Relaxed structures: In4AlP2As3

In In4AlP2As3, one P atom in 6 (next to 4 In) was replaced by Si, S or Ge. All runs used one cell of 30 atoms, in which the atoms and the lattice relaxed.

Si substituting for P (next to 4 In) in In4AlP2As3 (Imm2), 1 in 6, relaxed in r2SCAN:
30
Lattice="4.1802 -4.2074 0 -8.3434 -4.1903 0 -2.0901 2.1037 -14.9899" pbc="T T T"
In -6.248 -4.197 -13.672
In -2.082 -4.199 -13.693
In -2.095 0.007 -13.672
As -4.153 -4.195 -12.092
As -4.191 0.005 -12.092
As 0 0 -12.105
In -8.351 -2.095 -10.508
In -4.172 -2.095 -10.506
In 0.008 -2.096 -10.508
P -6.251 -2.08 -9.008
P -2.092 -2.111 -9.008
Si 2.09 -2.104 -9.004
In -6.262 -4.196 -7.537
In -2.082 -4.199 -7.53
In -2.082 0.005 -7.537
As -4.17 -4.177 -5.924
As 0.007 -4.22 -5.924
As 0 0 -5.913
In -4.171 -6.289 -4.362
In 0.008 -2.108 -4.362
In -4.172 -2.095 -4.337
As -2.086 -6.302 -2.751
As -2.077 -2.096 -2.751
As 2.09 -2.104 -2.755
Al -6.261 -4.198 -1.423
Al -2.082 -4.199 -1.423
Al 2.098 -4.2 -1.423
P -4.171 -4.202 -0.183
P 0.008 -4.196 -0.183
P 0 0 -0.179

Si substituting for P (next to 4 In) in In4AlP2As3 (Imm2), 1 in 6, relaxed in PBEsol:
30
Lattice="4.166 -4.1951 0 -8.3144 -4.1775 0 -2.083 2.0976 -14.9194" pbc="T T T"
In -6.226 -4.185 -13.606
In -2.074 -4.186 -13.63
In -2.088 0.007 -13.606
As -4.137 -4.183 -12.032
As -4.177 0.006 -12.032
As 0 0 -12.044
In -8.319 -2.088 -10.456
In -4.157 -2.089 -10.455
In 0.005 -2.089 -10.456
P -6.23 -2.073 -8.966
P -2.085 -2.104 -8.966
Si 2.083 -2.098 -8.962
In -6.24 -4.18 -7.508
In -2.074 -4.186 -7.499
In -2.074 0.002 -7.508
As -4.157 -4.164 -5.9
As 0.008 -4.209 -5.9
As 0 0 -5.891
In -4.157 -6.27 -4.346
In -4.157 -2.089 -4.317
In 0.009 -2.103 -4.346
As -2.08 -6.283 -2.74
As -2.068 -2.089 -2.74
As 2.083 -2.098 -2.745
Al -6.24 -4.186 -1.412
Al -2.074 -4.186 -1.413
Al 2.091 -4.187 -1.412
P -4.157 -4.19 -0.176
P 0.008 -4.183 -0.176
P 0 0 -0.172

S substituting for P (next to 4 In) in In4AlP2As3 (Imm2), 1 in 6, relaxed in r2SCAN:
30
Lattice="4.2051 -4.2153 0 -8.4123 -4.2175 0 -2.1025 2.1076 -14.9136" pbc="T T T"
In -6.308 -4.22 -13.62
In -2.104 -4.216 -13.608
In -2.104 0.002 -13.62
As -4.213 -4.202 -12.031
As -4.199 -0.016 -12.031
As 0 0 -12.034
In -8.361 -2.103 -10.495
In -0.051 -2.114 -10.495
In -4.206 -2.109 -10.447
P -6.31 -2.111 -8.967
P -2.103 -2.106 -8.967
S 2.103 -2.108 -8.961
In -2.104 -4.216 -7.495
In -6.301 -4.163 -7.44
In -2.111 -0.054 -7.44
As -4.189 -4.225 -5.903
As -0.019 -4.208 -5.903
As 0 0 -5.9
In -4.209 -6.324 -4.316
In -4.206 -2.109 -4.329
In 0.002 -2.108 -4.316
As -2.102 -6.325 -2.739
As -2.106 -2.108 -2.739
As 2.103 -2.108 -2.734
Al -6.307 -4.215 -1.414
Al -2.104 -4.216 -1.415
Al 2.1 -4.217 -1.414
P -4.206 -4.216 -0.184
P -0.001 -4.217 -0.184
P 0 0 -0.189

S substituting for P (next to 4 In) in In4AlP2As3 (Imm2), 1 in 6, relaxed in PBEsol:
30
Lattice="4.1933 -4.2024 0 -8.389 -4.2048 0 -2.0966 2.1012 -14.8343" pbc="T T T"
In -6.292 -4.206 -13.549
In -2.098 -4.204 -13.535
In -2.097 0.002 -13.549
As -4.203 -4.189 -11.967
As -4.186 -0.016 -11.967
As 0 0 -11.969
In -8.339 -2.096 -10.436
In -4.194 -2.102 -10.391
In -0.05 -2.109 -10.436
P -6.291 -2.105 -8.921
P -2.098 -2.1 -8.921
S 2.097 -2.101 -8.914
In -2.098 -4.204 -7.459
In -6.282 -4.153 -7.405
In -2.107 -0.052 -7.405
As -4.175 -4.214 -5.873
As -0.02 -4.193 -5.873
As 0 0 -5.872
In -4.196 -6.307 -4.293
In -4.195 -2.102 -4.31
In 0.001 -2.1 -4.293
As -2.094 -6.306 -2.726
As -2.102 -2.102 -2.726
As 2.097 -2.101 -2.721
Al -6.289 -4.202 -1.402
Al -2.098 -4.204 -1.403
Al 2.093 -4.205 -1.402
P -4.194 -4.202 -0.18
P -0.001 -4.205 -0.18
P 0 0 -0.185

Ge substituting for P (next to 4 In) in In4AlP2As3 (Imm2), 1 in 6, relaxed in r2SCAN:
30
Lattice="4.1842 -4.2111 0 -8.3524 -4.1952 0 -2.0921 2.1056 -15.0034" pbc="T T T"
In -6.253 -4.203 -13.691
In -2.084 -4.203 -13.712
In -2.099 0.008 -13.691
As -4.156 -4.193 -12.11
As -4.196 -0.002 -12.11
As 0 0 -12.128
In -8.34 -2.096 -10.539
In -4.176 -2.098 -10.515
In -0.012 -2.099 -10.539
P -6.256 -2.079 -9.016
P -2.096 -2.117 -9.016
Ge 2.092 -2.106 -9.009
In -6.268 -4.178 -7.523
In -2.084 -4.203 -7.535
In -2.085 -0.017 -7.523
As -4.168 -4.18 -5.922
As 0 -4.226 -5.922
As 0 0 -5.906
In -4.178 -6.294 -4.36
In 0.01 -2.113 -4.36
In -4.176 -2.098 -4.333
As -2.09 -6.308 -2.751
As -2.078 -2.098 -2.751
As 2.092 -2.106 -2.754
Al -6.268 -4.203 -1.425
Al -2.084 -4.203 -1.425
Al 2.1 -4.203 -1.425
P -4.176 -4.207 -0.186
P 0.008 -4.2 -0.186
P 0 0 -0.183

Ge substituting for P (next to 4 In) in In4AlP2As3 (Imm2), 1 in 6, relaxed in PBEsol:
30
Lattice="4.1709 -4.2002 0 -8.3247 -4.1831 0 -2.0855 2.1001 -14.9305" pbc="T T T"
In -6.232 -4.192 -13.624
In -2.077 -4.192 -13.647
In -2.093 0.009 -13.624
As 0 0 -12.065
As -4.141 -4.182 -12.048
As -4.184 -0.001 -12.048
In -8.308 -2.09 -10.486
In -4.162 -2.092 -10.462
In -0.017 -2.093 -10.486
P -6.235 -2.072 -8.973
P -2.089 -2.111 -8.973
Ge 2.085 -2.1 -8.966
In -6.247 -4.161 -7.492
In -2.077 -4.192 -7.503
In -2.078 -0.022 -7.492
As -4.155 -4.167 -5.897
As 0.002 -4.216 -5.897
As 0 0 -5.883
In -4.165 -6.276 -4.343
In -4.162 -2.092 -4.312
In 0.011 -2.108 -4.343
As -2.084 -6.292 -2.739
As -2.07 -2.092 -2.739
As 2.085 -2.1 -2.743
Al -6.248 -4.192 -1.414
Al -2.077 -4.192 -1.414
Al 2.094 -4.192 -1.414
P -4.163 -4.196 -0.179
P 0.009 -4.187 -0.179
P 0 0 -0.176
